Relaxed structures: NiTaO4

Films of NiTaO4 with (110) faces were cut to different thicknesses. Each has the bulk's composition, and bare surfaces. Indices refer to the conventional cell of the ordered crystal (I41md). On the tetragonal axes of the simpler crystal in which Ni and Ta aren't told apart, (110) is of the type {100}. The in-plane lattice was held at the bulk's, and all atoms relaxed.

NiTaO4 (I41md), spin-polarized, relaxed in r2SCAN:
{"group": "I4_1md", "cell": {"a": 6.59, "c": 5.859}, "sites": [["Ni", "4a", 0, 0, 0.7502], ["O", "8b", 0, 0.1921, 0.9948], ["O", "8b", 0, 0.1969, 0.5065], ["Ta", "4a", 0, 0, 0.2444]]}

The (110) surface of NiTaO4 (I41md), 4.6 Å film, spin-polarized, relaxed in HSE06:
12
Lattice="5.5175 -0.0319 0 -2.4206 4.9583 0 0 0 17.1467" pbc="T T F"
O 3.733 2.765 6.443
O 2.074 0.538 6.483
Ta -0.658 3.919 7.404
Ni 3.484 1.214 7.468
O 1.134 4.383 8.128
O -0.466 1.974 8.272
O -1.677 4.453 8.875
O 2.344 1.904 9.019
Ta 0.552 1.44 9.742
Ni 2.274 3.693 9.679
O 4.943 0.286 10.704
O 0.864 3.017 10.664

The (110) surface of NiTaO4 (I41md), 4.6 Å film, spin-polarized, relaxed in PBEsol:
12
Lattice="5.4801 0 0 -2.3756 4.9384 0 0 0 17.1467" pbc="T T F"
O 2.043 0.558 6.505
O 3.652 2.812 6.495
Ta -0.631 3.904 7.411
Ni 3.456 1.232 7.501
O 1.206 4.382 8.12
O -0.403 1.94 8.216
O -1.591 4.41 8.931
O 2.393 1.913 9.027
Ni 2.268 3.702 9.646
Ta 0.557 1.435 9.735
O 0.855 3.027 10.642
O 4.84 0.343 10.652

The (110) surface of NiTaO4 (I41md), 4.6 Å film, spin-polarized, relaxed in r2SCAN:
12
Lattice="5.5043 -0.0003 0 -2.3863 4.9601 0 0 0 17.1467" pbc="T T F"
O 2.055 0.554 6.501
O 3.695 2.821 6.473
Ta -0.632 3.921 7.406
Ni 3.475 1.241 7.488
O 1.189 4.398 8.125
O -0.42 1.958 8.239
O -1.613 4.438 8.908
O 2.383 1.918 9.021
Ta 0.561 1.441 9.74
Ni 2.282 3.721 9.659
O 0.862 3.034 10.645
O 4.888 0.341 10.673

The (110) surface of NiTaO4 (I41md), 7.0 Å film, spin-polarized, relaxed in HSE06:
18
Lattice="5.5175 -0.0319 0 -2.4206 4.9583 0 0 0 19.4663" pbc="T T F"
O 3.853 2.682 6.404
O 2.2 0.402 6.484
Ni 3.641 1.117 7.415
Ta -0.587 3.808 7.438
O -0.313 1.876 8.238
O 1.207 4.347 8.15
O 2.43 1.994 8.895
O -1.655 4.424 8.876
Ta 0.862 1.37 9.733
Ni 2.323 3.695 9.733
O 4.704 0.426 10.59
O 0.744 3.054 10.571
O 1.827 0.531 11.228
O 3.394 2.972 11.316
Ta 3.686 1.122 12.028
Ni -0.572 3.766 12.051
O -0.592 2.157 12.983
O 0.747 4.635 13.063

The (110) surface of NiTaO4 (I41md), 7.0 Å film, spin-polarized, relaxed in PBEsol:
18
Lattice="5.4801 0 0 -2.3756 4.9384 0 0 0 19.4663" pbc="T T F"
O 2.195 0.41 6.499
O 3.791 2.71 6.451
Ni 3.6 1.142 7.474
Ta -0.56 3.796 7.452
O -0.275 1.858 8.218
O 1.278 4.33 8.164
O 2.479 1.964 8.882
O -1.586 4.411 8.907
Ta 0.875 1.393 9.733
Ni 2.321 3.692 9.733
O 4.662 0.483 10.559
O 0.695 3.085 10.585
O 1.794 0.558 11.248
O 3.348 3.029 11.302
Ta 3.663 1.141 12.014
Ni -0.532 3.739 11.992
O -0.582 2.155 12.967
O 0.799 4.591 13.015

The (110) surface of NiTaO4 (I41md), 7.0 Å film, spin-polarized, relaxed in r2SCAN:
18
Lattice="5.5043 -0.0003 0 -2.3863 4.9601 0 0 0 19.4663" pbc="T T F"
O 3.819 2.734 6.431
O 2.185 0.422 6.497
Ta -0.564 3.819 7.441
Ni 3.614 1.158 7.453
O -0.292 1.877 8.23
O 1.251 4.361 8.166
O 2.456 1.985 8.884
O -1.605 4.429 8.892
Ta 0.869 1.382 9.733
Ni 2.334 3.713 9.733
O 4.687 0.473 10.574
O 0.724 3.074 10.583
O 1.818 0.55 11.236
O 3.388 3.018 11.3
Ta 3.686 1.147 12.026
Ni -0.523 3.759 12.013
O -0.567 2.152 12.969
O 0.808 4.627 13.035

The (110) surface of NiTaO4 (I41md), 9.3 Å film, spin-polarized, relaxed in HSE06:
24
Lattice="5.5175 -0.0319 0 -2.4206 4.9583 0 0 0 21.7859" pbc="T T F"
O 3.792 2.708 6.384
O 2.158 0.438 6.451
Ni 3.564 1.166 7.423
Ta -0.645 3.845 7.403
O 1.127 4.392 8.15
O -0.384 1.938 8.251
O -1.736 4.47 8.81
O 2.333 2.015 8.887
Ta 0.741 1.36 9.748
Ni 2.244 3.744 9.678
O 4.641 0.468 10.594
O 0.764 3.042 10.589
O 1.883 0.484 11.192
O 3.523 3.026 11.197
Ta 3.5 1.344 12.038
Ni -0.515 3.76 12.108
O -0.426 2.031 12.899
O 1.023 4.454 12.976
O 2.375 1.922 13.535
O -1.632 4.408 13.636
Ni 0.805 1.182 14.363
Ta 2.113 3.829 14.383
O 4.916 0.422 15.335
O 1.033 2.724 15.402

The (110) surface of NiTaO4 (I41md), 9.3 Å film, spin-polarized, relaxed in PBEsol:
24
Lattice="5.4801 0 0 -2.3756 4.9384 0 0 0 21.7859" pbc="T T F"
O 2.19 0.416 6.472
O 3.708 2.734 6.457
Ta -0.621 3.819 7.434
Ni 3.537 1.181 7.503
O -0.341 1.925 8.238
O 1.201 4.37 8.201
O -1.665 4.469 8.849
O 2.36 1.985 8.874
Ni 2.243 3.747 9.693
Ta 0.762 1.392 9.777
O 4.596 0.533 10.568
O 0.674 3.088 10.636
O 3.415 3.088 11.15
O 1.856 0.533 11.218
Ta 3.502 1.392 12.009
Ni -0.497 3.747 12.093
O -0.38 1.985 12.912
O 1.075 4.469 12.937
O 2.399 1.924 13.548
O -1.539 4.37 13.585
Ni 0.797 1.181 14.283
Ta 2.119 3.819 14.352
O 4.93 0.416 15.314
O 0.968 2.734 15.329

The (110) surface of NiTaO4 (I41md), 9.3 Å film, spin-polarized, relaxed in r2SCAN:
24
Lattice="5.5043 -0.0003 0 -2.3863 4.9601 0 0 0 21.7859" pbc="T T F"
O 3.755 2.756 6.424
O 2.162 0.444 6.468
Ta -0.618 3.848 7.414
Ni 3.546 1.2 7.471
O -0.359 1.939 8.248
O 1.178 4.402 8.185
O -1.679 4.478 8.83
O 2.355 2.003 8.88
Ni 2.266 3.759 9.688
Ta 0.75 1.375 9.763
O 4.631 0.513 10.587
O 0.738 3.07 10.615
O 1.879 0.514 11.199
O 3.49 3.069 11.171
Ta 3.502 1.375 12.023
Ni -0.486 3.76 12.098
O -0.398 2.003 12.906
O 1.073 4.478 12.956
O 2.393 1.938 13.538
O -1.574 4.402 13.601
Ni 0.794 1.201 14.315
Ta 2.135 3.848 14.372
O 4.914 0.443 15.318
O 1.003 2.756 15.362
